Relaxed structures from a DFT study of interstitial Zn in BeO (P63mc)

They can include metastable forms and reference structures, such as a clean host or a free molecule. Learned potentials proposed many of the starting structures, and made any amorphous part.

A periodic cell (Be52O52Zn, charge -3, net moment 1 μB), relaxed in r2SCAN with forces of up to 0.20 eV/Å left:
105
Lattice="6.7271 6.991 0 -2.6908 9.3213 0 4.0363 2.3303 8.741" pbc="T T T"
Be 1.283 3.885 0.01
Be 5.326 6.189 0.039
Be 1.284 8.537 0.001
Be -0.044 10.835 0.018
Be 5.284 10.92 0.045
Be -1.38 8.468 0.058
Be 3.945 8.552 0.065
O 1.298 3.914 1.633
O 4.019 3.892 1.629
O -0.019 6.207 1.645
O 2.637 6.24 1.603
O 5.381 6.203 1.642
O -0.025 10.842 1.641
O 2.641 10.852 1.597
O 4.031 13.215 1.59
O -1.377 8.494 1.696
O 1.294 8.546 1.66
O 3.959 8.572 1.688
O 5.303 10.894 1.681
O 6.708 8.556 1.756
Be 2.611 3.078 2.091
Be 4.008 5.497 2.085
Be 5.384 7.81 2.137
Be 2.708 12.406 2.067
Be 1.324 5.433 2.183
Be -0.037 7.759 2.207
Be 2.645 7.778 2.201
Be -1.415 10.101 2.168
Be 1.3 10.105 2.188
Be 3.982 10.112 2.207
Be 6.686 10.07 2.158
Be 5.363 12.427 2.175
Be 4.002 14.746 2.191
O 4.013 5.57 3.632
O 2.789 12.386 3.616
O 2.559 3.049 3.652
O 1.346 5.441 3.826
O 8.032 7.738 3.849
O -0.022 7.763 3.847
O 2.64 7.794 3.831
O 5.335 7.82 3.79
O 1.31 10.117 3.834
O 3.998 10.116 3.833
O 6.692 10.118 3.834
O 5.417 12.424 3.788
O 4 14.748 3.817
Be 4.062 3.916 3.934
Be 5.329 6.26 4.311
Be 6.69 8.556 4.328
Be 4.035 13.174 4.32
Be 1.348 3.87 4.369
Be 2.707 6.193 4.381
Be 1.309 8.57 4.387
Be 3.998 8.568 4.351
Be -0.05 10.907 4.377
Be 2.638 10.949 4.385
Be 5.36 10.874 4.352
Be 6.736 13.197 4.376
Be 5.326 15.52 4.393
Zn 3.822 3.774 5.817
O 5.358 6.462 5.877
O 4.242 13.07 5.882
O 2.636 6.36 6.012
O 9.259 8.448 6.033
O 1.28 8.596 6.02
O 3.992 8.582 6.007
O 6.69 8.574 6.009
O 2.73 10.8 6.022
O 5.354 10.836 6.01
O 7.92 10.849 6.028
O 6.776 13.197 6.014
O 5.305 15.476 6.024
Be 7.972 7.683 6.543
Be 2.624 7.848 6.545
Be 5.353 7.849 6.512
Be 5.461 12.391 6.516
Be 6.675 14.757 6.531
Be 4.07 5.674 6.635
Be 4.019 10.078 6.556
Be 6.654 10.09 6.551
Be 1.284 10.206 6.553
Be 8.148 12.391 6.555
Be 3.806 14.62 6.557
Be 2.9 12.367 6.652
Be 9.137 9.96 6.82
O 5.177 4.552 6.933
Be 4.042 3.916 7.963
O 8.004 7.728 8.211
O 2.625 7.821 8.201
O 5.348 7.781 8.181
O 4.015 10.047 8.22
O 6.639 10.102 8.214
O 5.372 12.408 8.182
O 8.027 12.426 8.215
O 6.696 14.752 8.192
O 8.013 17.093 8.206
O 6.732 5.44 8.301
O 3.897 5.641 8.326
O 2.779 12.231 8.335
O 9.175 10 8.392
Be 4.007 8.524 8.732
Be 6.674 8.548 8.713
Be 6.686 13.187 8.702
Be 5.34 15.519 8.727
Be 8.029 15.56 8.702

A periodic cell (Be52O52Zn, charge +2), relaxed in r2SCAN with forces of up to 0.16 eV/Å left:
105
Lattice="6.7271 6.991 0 -2.6908 9.3213 0 4.0363 2.3303 8.741" pbc="T T T"
Be 1.348 3.891 0.002
Be 0.008 6.198 0.03
Be 2.688 6.223 0.005
Be 5.376 6.242 0
Be 1.348 8.55 0.031
Be 4.024 8.562 0.006
Be 2.713 10.906 0.031
Be 5.382 10.89 0.004
Be 1.352 13.229 0.005
Be 4.041 13.228 0.008
Be -0.044 1.587 0.109
Be -1.341 8.528 0.1
Be 0.026 10.907 0.096
O 1.353 3.896 1.643
O 2.688 6.234 1.646
O 5.383 6.242 1.641
O 4.041 3.902 1.659
O 0.003 6.218 1.665
O -1.337 8.534 1.71
O 1.337 8.553 1.659
O 4.027 8.561 1.654
O 6.701 8.567 1.711
O 0.021 10.903 1.702
O 2.694 10.892 1.679
O 5.39 10.887 1.66
O 4.033 13.229 1.67
Be 4.045 10.105 2.148
Be 5.386 12.441 2.148
Be 2.692 3.13 2.192
Be 1.357 5.448 2.183
Be 4.036 5.47 2.167
Be 0.004 7.765 2.213
Be 2.686 7.781 2.187
Be 5.364 7.782 2.204
Be -1.344 10.113 2.202
Be 1.33 10.096 2.177
Be 6.754 10.109 2.169
Be 2.687 12.451 2.159
Be 4.026 14.802 2.173
O 2.684 3.122 3.823
O 1.346 5.45 3.841
O 4.034 5.48 3.809
O 2.685 7.799 3.841
O 1.303 10.084 3.82
O 4.05 10.131 3.835
O 6.769 10.092 3.82
O 5.372 12.418 3.838
O 4.03 14.823 3.82
O -0.008 7.763 3.859
O 5.37 7.791 3.853
O 8.074 7.783 3.854
O 2.715 12.433 3.89
Be 2.6 10.805 4.206
Be 5.484 10.826 4.192
Be 4.065 13.341 4.208
Be 3.966 3.952 4.33
Be 1.357 3.906 4.371
Be 2.683 6.247 4.363
Be 5.362 6.245 4.366
Be 1.33 8.537 4.376
Be 4.033 8.535 4.381
Be 6.733 8.537 4.372
Be -0.022 10.903 4.365
Be 6.753 13.221 4.383
Be 5.395 15.571 4.374
Be 4.048 11.659 5.419
O 3.766 4.056 5.921
O 2.791 10.794 5.923
O 4.174 13.18 5.926
O 5.385 6.193 6.023
O 2.654 6.284 6.022
O 4.046 8.515 6.036
O 1.341 8.58 6.029
O 6.716 8.56 6.026
O 9.432 8.585 6.023
O 5.31 10.921 5.996
O 7.985 10.903 6.023
O 6.759 13.243 6.038
O 5.391 15.559 6.027
Be 3.965 5.528 6.554
Be 5.394 7.749 6.568
Be 2.667 7.785 6.576
Be 8.075 7.792 6.563
Be 1.304 10.086 6.567
Be 6.726 10.087 6.57
Be 9.31 10.145 6.553
Be 8.082 12.459 6.57
Be 4.063 14.825 6.564
Be 6.74 14.798 6.577
Be 4.041 9.946 6.662
Be 5.527 12.519 6.666
Zn 2.476 12.566 6.724
O 4.034 5.442 8.211
O 6.733 5.428 8.196
O 2.69 7.786 8.224
O 5.385 7.769 8.207
O 8.075 7.786 8.203
O 4.033 10.099 8.234
O 6.708 10.114 8.198
O 9.415 10.126 8.206
O 5.392 12.45 8.238
O 8.071 12.448 8.22
O 6.735 14.781 8.223
O 8.091 17.123 8.2
O 2.697 12.438 8.512

A periodic cell (Be52O52Zn, charge +2), relaxed in HSE06:
105
Lattice="6.7271 6.991 0 -2.6908 9.3213 0 4.0363 2.3303 8.741" pbc="T T T"
Be -0.013 6.215 0.003
Be 1.34 8.554 0.013
Be 1.354 13.173 0.015
Be 4.056 13.173 0.001
Be 4.039 6.979 1.022
O 3.919 8.5 1.548
O 5.293 6.109 1.55
O 2.77 6.256 1.618
O 7.006 8.69 1.559
O 1.41 3.943 1.653
O 0.019 6.216 1.655
O -1.366 8.555 1.651
O 1.312 8.55 1.665
O 5.412 10.844 1.654
O 0.077 10.87 1.654
O 2.723 10.863 1.651
O 1.362 13.157 1.666
O 4.055 13.187 1.653
Be 2.713 3.084 2.2
Be 1.337 5.444 2.198
Be -0.024 7.767 2.198
Be -1.232 10.116 2.189
Be 1.375 10.108 2.204
Be 4.046 10.142 2.192
Be 6.821 10.165 2.186
Be 2.719 12.4 2.202
Be 5.402 12.414 2.192
Be 4.082 14.702 2.193
Be 4.043 5.276 2.283
Be 2.566 7.836 2.279
Zn 5.604 7.875 2.36
O 1.37 5.444 3.829
O -0.002 7.766 3.837
O 1.363 10.091 3.849
O 4.06 10.066 3.823
O 6.755 10.087 3.846
O 2.71 12.414 3.843
O 5.398 12.414 3.831
O 4.03 14.759 3.824
O 2.706 3.097 3.85
O 4.055 5.417 3.862
O 2.698 7.769 3.856
O 8.081 7.769 3.851
O 5.392 7.756 4.152
Be 4.054 3.847 4.402
Be 1.371 3.886 4.376
Be 2.703 6.209 4.393
Be 1.332 8.544 4.394
Be 0.022 10.868 4.38
Be 2.712 10.863 4.375
Be 5.402 10.866 4.373
Be 4.055 13.189 4.376
Be 6.732 13.206 4.37
Be 5.385 15.531 4.377
Be 5.397 6.166 4.469
Be 4.018 8.556 4.469
Be 6.782 8.562 4.483
O 4.045 3.863 6.042
O 2.711 6.217 6.019
O 1.349 8.532 6.024
O 9.439 8.535 6.043
O 2.719 10.866 6.013
O 5.401 10.864 6.024
O 8.092 10.879 6.038
O 4.059 13.197 6.018
O 6.738 13.206 6.012
O 5.386 15.533 6.027
O 5.394 6.169 6.076
O 4.016 8.554 6.078
O 6.761 8.551 6.096
Be 2.706 3.097 6.534
Be 5.363 7.743 6.532
Be 8.096 7.749 6.541
Be 1.391 10.077 6.522
Be 6.74 10.109 6.538
Be 2.722 12.414 6.547
Be 5.4 12.422 6.548
Be 8.086 12.458 6.519
Be 4.041 5.421 6.568
Be 2.688 7.763 6.578
Be 4.052 10.102 6.576
Be 4.056 14.735 6.577
Be 6.731 14.754 6.553
O 4.044 5.435 8.199
O 6.746 5.427 8.224
O 5.345 7.737 8.188
O 2.698 7.757 8.223
O 8.074 7.778 8.219
O 4.064 10.096 8.224
O 6.754 10.077 8.216
O 2.728 12.411 8.187
O 5.413 12.417 8.206
O 8.087 12.479 8.174
O 6.731 14.767 8.212
O 8.137 17.053 8.177
O 9.403 10.07 8.265
Be 9.525 8.447 8.582
Be 6.634 8.481 8.556
Be 8.06 10.994 8.582
Be 4.125 3.909 8.708
Be 5.395 6.193 8.738
Be 2.728 10.875 8.735
Be 4.072 13.193 8.739
Be 6.73 13.223 8.735
Be 9.448 13.212 8.74

A periodic cell (Be52O52Zn, charge +1, net moment 1 μB), relaxed in HSE06:
105
Lattice="6.7271 6.991 0 -2.6908 9.3213 0 4.0363 2.3303 8.741" pbc="T T T"
Be 0.004 6.197 0.007
Be 2.707 6.208 0.001
Be 2.719 10.89 0.014
Be 1.363 13.237 0.005
Be 4.023 13.188 0.002
Be -0.017 1.583 0.055
Be 1.486 8.467 0.122
Be -1.488 8.47 0.175
Be -0.001 11.057 0.173
O 1.351 3.902 1.641
O 0.009 6.226 1.636
O 2.695 6.226 1.643
O 5.385 6.233 1.635
O 4.041 8.544 1.638
O 2.691 10.879 1.648
O 5.39 10.883 1.626
O 4.031 13.209 1.649
O 4.044 3.903 1.655
O -1.353 8.523 1.728
O 1.36 8.536 1.685
O 6.718 8.565 1.68
O 0.018 10.923 1.725
Be 2.692 3.156 2.22
Be 1.356 5.448 2.183
Be 4.043 5.462 2.175
Be 0.003 7.753 2.225
Be 2.716 7.763 2.212
Be 5.383 7.778 2.195
Be -1.354 10.118 2.22
Be 1.35 10.104 2.201
Be 4.054 10.095 2.158
Be 6.734 10.117 2.185
Be 2.689 12.437 2.189
Be 5.391 12.429 2.158
Be 4.008 14.765 2.204
O 2.68 3.128 3.832
O 1.358 5.448 3.827
O 4.038 5.473 3.81
O -0.002 7.763 3.847
O 2.695 7.778 3.841
O 5.387 7.778 3.833
O 8.073 7.787 3.844
O 1.314 10.08 3.799
O 4.058 10.085 3.784
O 6.74 10.107 3.818
O 5.41 12.427 3.785
O 4.029 14.805 3.801
O 2.693 12.435 3.855
Be 3.991 3.936 4.324
Be 2.678 10.802 4.276
Be 5.396 10.873 4.305
Be 4.098 13.266 4.276
Be 1.339 3.899 4.369
Be 2.693 6.231 4.372
Be 5.382 6.233 4.363
Be 1.338 8.538 4.376
Be 4.048 8.537 4.354
Be 6.73 8.558 4.367
Be -0.001 10.892 4.362
Be 6.746 13.206 4.356
Be 5.386 15.56 4.371
O 2.635 10.57 5.849
O 4.282 13.424 5.848
O 3.859 4.014 5.943
O 2.683 6.249 6.022
O 5.394 6.225 6.017
O 1.313 8.498 6.025
O 4.064 8.512 6.013
O 6.734 8.556 6.019
O 9.431 8.574 6.016
O 5.406 10.858 5.955
O 8.043 10.885 6.02
O 6.765 13.196 6.014
O 5.42 15.609 6.021
Zn 2.725 12.419 6.347
Be 4.035 10.059 6.4
Be 5.414 12.451 6.397
Be 2.654 3.137 6.539
Be 4.016 5.492 6.545
Be 2.684 7.776 6.544
Be 5.4 7.77 6.545
Be 8.09 7.807 6.546
Be 1.308 10.032 6.522
Be 6.731 10.099 6.529
Be 8.086 12.435 6.548
Be 6.718 14.75 6.545
Be 4.091 14.843 6.522
Be 4.006 11.681 7.843
O 4.051 5.439 8.204
O 6.735 5.474 8.21
O 2.697 7.788 8.205
O 5.383 7.793 8.203
O 8.081 7.784 8.205
O 6.755 10.094 8.204
O 9.448 10.113 8.201
O 4.042 10.166 8.244
O 8.072 12.433 8.207
O 6.715 14.745 8.209
O 8.059 17.08 8.21
O 5.335 12.4 8.254
O 2.751 12.405 8.499
Be 5.376 6.247 8.738
Be 9.406 8.561 8.736
Be 8.103 10.88 8.739
Be 9.426 13.214 8.732

A periodic cell (Be52O52Zn), relaxed in HSE06:
105
Lattice="6.7271 6.991 0 -2.6908 9.3213 0 4.0363 2.3303 8.741" pbc="T T T"
Be 0.007 6.214 0.005
Be 2.705 6.216 0.002
Be 2.702 10.878 0.013
Be 1.36 13.237 0
Be 0.003 1.57 0.066
Be 1.464 8.477 0.125
Be -1.476 8.469 0.195
Be -0.001 11.054 0.197
O 1.357 3.904 1.643
O 0.014 6.216 1.641
O 2.695 6.227 1.65
O 5.381 6.239 1.628
O 4.034 8.541 1.634
O 5.395 10.881 1.615
O 4.03 13.208 1.639
O 4.046 3.912 1.652
O 1.36 8.526 1.699
O 6.695 8.574 1.702
O 2.698 10.879 1.652
O -1.352 8.497 1.755
O 0.032 10.948 1.755
Be 4.058 10.094 2.145
Be 5.395 12.425 2.145
Be 2.701 3.164 2.231
Be 1.354 5.448 2.191
Be 4.044 5.465 2.177
Be 0.003 7.74 2.238
Be 2.713 7.765 2.221
Be 5.373 7.785 2.203
Be -1.354 10.117 2.196
Be 1.345 10.099 2.19
Be 6.737 10.117 2.183
Be 2.691 12.436 2.181
Be 4.003 14.77 2.192
O 2.689 3.136 3.842
O 1.356 5.449 3.837
O 4.037 5.473 3.814
O 5.376 7.788 3.84
O 8.069 7.788 3.838
O 1.289 10.065 3.772
O 4.068 10.082 3.756
O 6.759 10.107 3.806
O 2.693 12.433 3.833
O 5.413 12.419 3.756
O 4.009 14.833 3.769
O -0.009 7.75 3.861
O 2.696 7.779 3.853
Be 2.666 10.779 4.235
Be 4.106 13.288 4.232
Be 4.012 3.929 4.338
Be 5.407 10.867 4.288
Be 1.348 3.901 4.378
Be 2.692 6.229 4.383
Be 5.377 6.244 4.363
Be 1.332 8.534 4.386
Be 4.043 8.558 4.382
Be 6.732 8.56 4.364
Be -0.003 10.888 4.354
Be 6.726 13.193 4.385
Be 5.377 15.559 4.371
O 2.588 10.48 5.745
O 4.333 13.515 5.737
O 5.448 10.831 5.902
O 3.917 3.989 5.952
O 2.69 6.239 6.03
O 5.391 6.243 6.016
O 1.295 8.465 6.033
O 4.064 8.541 6.033
O 6.742 8.556 6.017
O 9.432 8.572 6.011
O 8.07 10.88 6.025
O 6.737 13.165 6.036
O 5.426 15.633 6.025
Zn 2.823 12.365 6.319
Be 4.004 10.187 6.41
Be 5.274 12.411 6.4
Be 2.691 3.133 6.539
Be 4.034 5.474 6.547
Be 2.693 7.783 6.544
Be 5.391 7.792 6.545
Be 8.094 7.816 6.546
Be 1.31 10.019 6.502
Be 6.737 10.102 6.518
Be 6.7 14.722 6.546
Be 4.092 14.85 6.5
Be 8.072 12.431 6.551
Be 3.957 11.716 7.859
O 4.059 5.435 8.208
O 6.737 5.473 8.207
O 2.7 7.785 8.207
O 5.387 7.796 8.207
O 8.081 7.791 8.207
O 6.749 10.099 8.203
O 9.454 10.114 8.203
O 8.072 12.431 8.211
O 6.709 14.742 8.214
O 8.063 17.078 8.209
O 4.041 10.165 8.299
O 5.333 12.4 8.328
Be 5.383 6.246 8.734
Be 9.413 8.564 8.729
Be 8.101 10.877 8.733
O 2.749 12.406 8.659
Be 9.43 13.21 8.723
Be 8.059 15.517 8.732

A periodic cell (Be52O52Zn, charge -1, net moment 1 μB), relaxed in HSE06:
105
Lattice="6.7271 6.991 0 -2.6908 9.3213 0 4.0363 2.3303 8.741" pbc="T T T"
Be -0.041 1.547 0.031
Be -0.037 6.199 0.009
Be 5.336 6.226 0.038
Be 4.001 8.541 0.021
Be -0.06 10.857 0.025
Be 2.649 10.865 0.026
Be 5.332 10.861 0.034
Be 1.287 13.199 0
Be 3.99 13.186 0.024
Be 1.275 3.876 0.07
Be 2.639 6.228 0.051
O 1.402 8.536 1.534
O -0.051 6.174 1.62
O -1.469 8.475 1.563
O 6.675 8.547 1.638
O -0.012 10.896 1.626
O 1.291 3.877 1.7
O 3.993 3.879 1.669
O 2.637 6.21 1.69
O 5.313 6.223 1.662
O 4.015 8.542 1.665
O 2.645 10.85 1.67
O 5.326 10.87 1.67
O 3.973 13.169 1.654
Be 0.024 7.767 2.074
Be 1.27 10.047 2.136
Be 2.651 3.097 2.211
Be 1.296 5.43 2.231
Be 3.985 5.426 2.2
Be 2.68 7.755 2.207
Be 5.372 7.772 2.195
Be 3.993 10.089 2.205
Be 6.676 10.084 2.222
Be 2.632 12.399 2.197
Be 5.332 12.435 2.187
Be 3.947 14.726 2.171
Be -1.303 10.05 2.252
O 0.621 7.493 3.605
Be 0.097 8.951 3.642
O 7.939 8.263 3.754
O 5.337 12.497 3.841
O 3.706 14.629 3.775
O 2.706 3.131 3.872
O 1.35 5.336 3.875
O 3.956 5.411 3.855
O 2.888 7.733 3.885
O 5.393 7.774 3.861
O 1.319 9.996 3.863
O 4.004 10.108 3.866
O 6.604 10.216 3.869
O 2.625 12.353 3.857
Be 1.311 3.852 4.388
Be 4.009 3.875 4.391
Be 2.668 6.161 4.387
Be 5.254 6.204 4.382
Be 4.108 8.558 4.412
Be 6.635 8.68 4.396
Be 2.647 10.836 4.392
Be -0.122 10.945 4.448
Be 5.315 10.955 4.391
Be 3.941 13.185 4.375
Be 6.766 13.205 4.352
Be 1.613 8.348 4.526
Zn 5.17 15.559 4.546
O 3.999 3.881 6.048
O 2.652 6.204 6.049
O 2.641 10.859 6.036
O 5.329 10.905 6.042
O 8.032 10.87 6.047
O 3.973 13.215 6.044
O 6.693 13.226 6.022
O 5.317 6.213 6.055
O 1.37 8.506 6.094
O 4.027 8.549 6.063
O 6.675 8.565 6.062
O 9.365 8.551 6.078
O 5.244 15.549 6.474
Be 3.986 5.428 6.59
Be 2.695 7.742 6.624
Be 5.356 7.765 6.597
Be 1.293 10.081 6.572
Be 3.999 10.102 6.575
Be 6.685 10.113 6.571
Be 9.378 10.106 6.592
Be 2.642 12.417 6.574
Be 8.026 12.429 6.571
Be 5.336 12.461 6.555
Be 6.664 14.772 6.601
Be 8.009 7.801 6.678
Be 3.922 14.74 6.701
O 3.981 5.435 8.232
O 2.66 7.748 8.236
O 5.349 7.757 8.238
O 3.996 10.089 8.203
O 6.7 10.096 8.199
O 9.379 10.103 8.224
O 2.639 12.411 8.205
O 5.34 12.444 8.191
O 8.027 12.42 8.222
O 8 17.064 8.199
O 6.611 5.406 8.313
O 8.02 7.817 8.307
O 6.705 14.733 8.266
Be 2.616 10.852 8.722
Be 5.364 10.882 8.691

A periodic cell (Be52O52Zn, charge -2), relaxed in HSE06:
105
Lattice="6.7271 6.991 0 -2.6908 9.3213 0 4.0363 2.3303 8.741" pbc="T T T"
Be 2.649 6.189 0.015
Be -1.362 8.522 0.027
Be 1.344 8.525 0.025
Be -0.004 10.844 0.015
Be 2.672 10.868 0.012
Be 5.377 10.873 0.006
Be 4.008 13.178 0.01
Be 1.333 3.803 0.104
Be -0.056 6.194 0.108
Be 4.067 8.555 0.058
O 4.02 3.843 1.643
O 5.371 6.14 1.598
O 6.718 8.505 1.622
O 2.666 10.855 1.637
O 5.383 10.859 1.627
O 1.38 3.796 1.696
O -0.059 6.212 1.74
O 2.71 6.199 1.671
O -1.373 8.516 1.654
O 1.323 8.521 1.657
O 4.041 8.532 1.653
O -0.004 10.835 1.654
O 4.014 13.158 1.652
Be 5.363 7.692 2.146
Be 6.739 10.078 2.143
Be 2.696 3.051 2.222
Be 1.343 5.41 2.172
Be 4.017 5.401 2.18
Be 2.684 7.741 2.232
Be -0.025 7.752 2.23
Be -1.362 10.064 2.198
Be 1.338 10.059 2.203
Be 4.023 10.081 2.171
Be 2.675 12.396 2.194
Be 4.021 14.709 2.182
Be 5.362 12.385 2.25
O 5.371 7.575 3.695
O 3.98 10.127 3.744
O 6.828 10.172 3.687
O 1.342 5.419 3.832
O 3.998 5.362 3.809
O 2.579 7.692 3.791
O 8.077 7.718 3.8
O 1.337 10.066 3.839
O 2.679 12.398 3.837
O 4.036 14.679 3.809
O 2.708 3.059 3.857
O -0.043 7.744 3.853
O 5.377 12.382 3.863
Be 5.36 6.109 4.317
Be 2.679 6.228 4.34
Be 6.62 8.653 4.314
Be 4.034 3.838 4.373
Be 1.375 3.883 4.362
Be 1.344 8.497 4.37
Be 5.414 10.566 4.38
Be -0.021 10.827 4.39
Be 2.691 10.831 4.368
Be 4.057 13.132 4.371
Be 6.707 13.164 4.36
Be 5.341 15.52 4.352
Be 4.438 8.701 4.533
O 7.325 9 5.821
O 5.336 5.861 5.929
O 3.589 8.696 5.934
Be 5.776 9.26 5.857
O 4.031 3.806 6.026
O 2.712 6.248 6.026
O 1.205 8.514 6.033
O 2.698 10.911 6.04
O 4.078 13.126 6.035
O 6.716 13.208 6.038
O 5.308 15.541 6.01
O 6.844 17.823 6.038
O 5.483 10.845 6.136
O 8.226 11.066 6.054
Be 2.726 3.067 6.543
Be 3.988 5.335 6.538
Be 2.558 7.78 6.54
Be 8.092 7.823 6.519
Be 4.018 14.68 6.537
Be 6.642 14.763 6.548
Be 1.378 10.057 6.55
Be 3.941 10.053 6.633
Be 2.7 12.41 6.558
Be 5.41 12.396 6.574
Be 8.111 12.529 6.571
Zn 5.296 7.597 6.693
Be 7.047 10.282 6.714
O 4.019 5.397 8.209
O 6.704 5.4 8.209
O 2.653 7.754 8.226
O 8.044 7.75 8.189
O 9.414 10.067 8.207
O 2.689 12.404 8.216
O 5.378 12.412 8.226
O 8.067 12.444 8.227
O 6.686 14.745 8.211
O 8.076 17.056 8.213
O 4.016 10.079 8.266
O 6.78 10.128 8.284
O 5.295 7.679 8.633
Be 4.029 3.846 8.74
Be 9.401 8.501 8.719
Be 5.347 15.521 8.735

A periodic cell (Be52O52Zn, charge -3, net moment 1 μB), relaxed in HSE06:
105
Lattice="6.7271 6.991 0 -2.6908 9.3213 0 4.0363 2.3303 8.741" pbc="T T T"
Be 2.64 6.202 0.025
Be 3.994 8.536 0.038
Be 1.289 13.189 0.017
Be 1.268 3.864 0.066
Be -0.047 6.213 0.072
Be 2.662 10.846 0.066
Be 5.348 10.862 0.095
Be 3.999 13.191 0.05
O 6.316 8.678 1.407
O 0.135 10.92 1.508
O 5.302 6.21 1.644
O 1.394 8.45 1.555
O -1.447 8.493 1.579
O 1.318 3.855 1.686
O 4.007 3.867 1.682
O -0.041 6.21 1.692
O 2.644 6.166 1.683
O 3.923 8.53 1.676
O 2.672 10.844 1.681
O 5.265 10.954 1.677
O 3.974 13.207 1.673
Be 5.307 7.789 2.131
Be 2.649 3.044 2.232
Be 1.285 5.397 2.218
Be 3.995 5.399 2.198
Be 2.669 7.711 2.194
Be 0.004 7.888 2.214
Be 1.295 9.972 2.183
Be 4.029 10.105 2.211
Be 2.647 12.385 2.201
Be 5.338 12.434 2.214
Be 3.959 14.758 2.163
Be 6.931 9.787 2.338
Be -0.881 9.917 2.293
O 7.761 8.641 3.069
Be 0.223 9.244 3.719
O 5.357 7.77 3.815
O 1.659 9.803 3.841
O 3.845 14.66 3.782
O 2.674 3.124 3.9
O 1.343 5.398 3.873
O 4.009 5.377 3.862
O 0.308 7.644 3.859
O 2.833 7.629 3.873
O 4.075 10.094 3.884
O 2.65 12.35 3.865
O 5.339 12.498 3.884
O 6.617 10.258 3.982
Be 6.714 8.592 4.278
Be 2.071 1.547 4.386
Be 4 3.82 4.398
Be 1.299 3.882 4.42
Be 2.699 6.123 4.394
Be 5.318 6.214 4.365
Be 4.082 8.534 4.386
Be 2.707 10.807 4.399
Be 5.329 10.945 4.424
Be 3.967 13.195 4.383
Be 6.744 13.188 4.406
Be 1.622 8.336 4.538
Zn 5.103 15.922 4.518
O 4.002 3.881 6.046
O 5.34 6.22 6.037
O 3.974 13.205 6.046
O 2.656 6.195 6.052
O 1.352 8.49 6.116
O 3.987 8.535 6.055
O 9.365 8.568 6.118
O 2.644 10.858 6.05
O 5.301 10.911 6.079
O 8.028 10.889 6.067
O 6.706 13.188 6.062
O 6.582 8.609 6.218
O 5.343 15.436 6.394
Be 7.985 7.787 6.547
Be 4.004 5.436 6.571
Be 2.685 7.739 6.643
Be 5.327 7.777 6.626
Be 1.266 10.095 6.556
Be 3.986 10.092 6.588
Be 6.662 10.118 6.6
Be 9.358 10.082 6.569
Be 2.636 12.412 6.573
Be 5.338 12.441 6.574
Be 8.042 12.412 6.606
Be 3.968 14.738 6.654
Be 6.703 14.718 6.662
O 3.987 5.471 8.176
O 3.986 10.085 8.215
O 6.694 10.102 8.232
O 9.326 10.071 8.17
O 2.633 12.419 8.198
O 5.358 12.421 8.188
O 8.042 12.416 8.24
O 8.006 17.064 8.21
O 6.626 5.428 8.261
O 2.661 7.764 8.255
O 5.311 7.752 8.276
O 8.007 7.762 8.278
O 6.718 14.717 8.301
Be 3.916 3.903 8.692
Be 9.347 8.537 8.738
Be 2.612 10.869 8.736
Be 5.358 10.855 8.716
Be 4 13.202 8.715

A periodic cell (Be52O52Zn, charge -4), relaxed in HSE06:
105
Lattice="6.7271 6.991 0 -2.6908 9.3213 0 4.0363 2.3303 8.741" pbc="T T T"
Be 2.64 6.201 0.01
Be 4 8.546 0.05
Be 1.283 13.202 0.015
Be 1.262 3.857 0.081
Be -0.055 6.209 0.091
Be 2.659 10.854 0.068
Be 5.34 10.867 0.097
Be 3.991 13.193 0.05
O 6.311 8.69 1.409
O 1.429 8.42 1.525
O 0.151 10.924 1.492
O 5.305 6.215 1.648
O -1.458 8.489 1.558
O 1.324 3.841 1.694
O 4.008 3.863 1.689
O -0.045 6.179 1.686
O 2.645 6.157 1.687
O 3.929 8.529 1.684
O 2.681 10.849 1.669
O 5.249 10.961 1.669
O 3.972 13.214 1.673
Be 5.31 7.792 2.136
Be 2.654 3.023 2.248
Be 1.279 5.392 2.22
Be 3.997 5.397 2.195
Be 2.677 7.699 2.196
Be 1.255 9.903 2.199
Be 4.022 10.11 2.207
Be 2.647 12.378 2.193
Be 5.343 12.436 2.208
Be 3.966 14.764 2.161
Be 0.041 7.997 2.252
Be 6.968 9.758 2.348
Be -0.846 9.887 2.266
O 7.789 8.605 3.038
Be 0.224 9.262 3.718
O 0.358 7.617 3.826
O 5.368 7.775 3.812
O 1.695 9.792 3.804
O 3.862 14.672 3.786
O 2.684 3.123 3.905
O 1.351 5.375 3.878
O 4.021 5.376 3.864
O 2.851 7.624 3.88
O 4.086 10.096 3.884
O 2.658 12.354 3.862
O 5.344 12.496 3.882
O 6.624 10.241 3.967
Be 6.764 8.583 4.245
Be 1.311 3.847 4.424
Be 4.002 3.819 4.397
Be 2.703 6.117 4.389
Be 5.335 6.226 4.369
Be 4.092 8.534 4.386
Be 2.709 10.804 4.386
Be 5.341 10.939 4.416
Be 3.975 13.202 4.377
Be 6.759 13.189 4.388
Be 2.035 1.491 4.483
Be 1.619 8.341 4.523
Zn 5.119 15.944 4.539
O 5.328 6.226 6.042
O 2.638 10.858 6.042
O 3.967 13.211 6.042
O 3.999 3.884 6.051
O 2.652 6.194 6.05
O 1.35 8.49 6.113
O 3.968 8.535 6.057
O 9.363 8.581 6.146
O 5.296 10.925 6.073
O 8.02 10.892 6.073
O 6.703 13.196 6.053
Be 7.912 7.836 6.414
O 6.504 8.641 6.35
O 5.325 15.439 6.41
Be 1.25 10.092 6.547
Be 3.999 5.438 6.572
Be 2.672 7.741 6.641
Be 3.984 10.092 6.582
Be 6.649 10.134 6.626
Be 9.35 10.087 6.576
Be 2.632 12.411 6.567
Be 8.036 12.417 6.601
Be 5.334 12.453 6.565
Be 6.693 14.734 6.65
Be 5.292 7.778 6.664
Be 3.956 14.749 6.656
O 3.981 5.469 8.177
O 3.988 10.084 8.208
O 6.709 10.13 8.249
O 9.328 10.078 8.176
O 2.631 12.42 8.192
O 5.357 12.426 8.177
O 8.04 12.422 8.235
O 8.002 17.061 8.204
O 6.617 5.43 8.261
O 5.287 7.736 8.31
O 2.65 7.765 8.252
O 8.002 7.761 8.303
O 6.713 14.722 8.293
Be 3.915 3.904 8.695
Be 9.335 8.533 8.732
Be 2.608 10.863 8.727
Be 5.364 10.856 8.709
Be 4.004 13.206 8.709
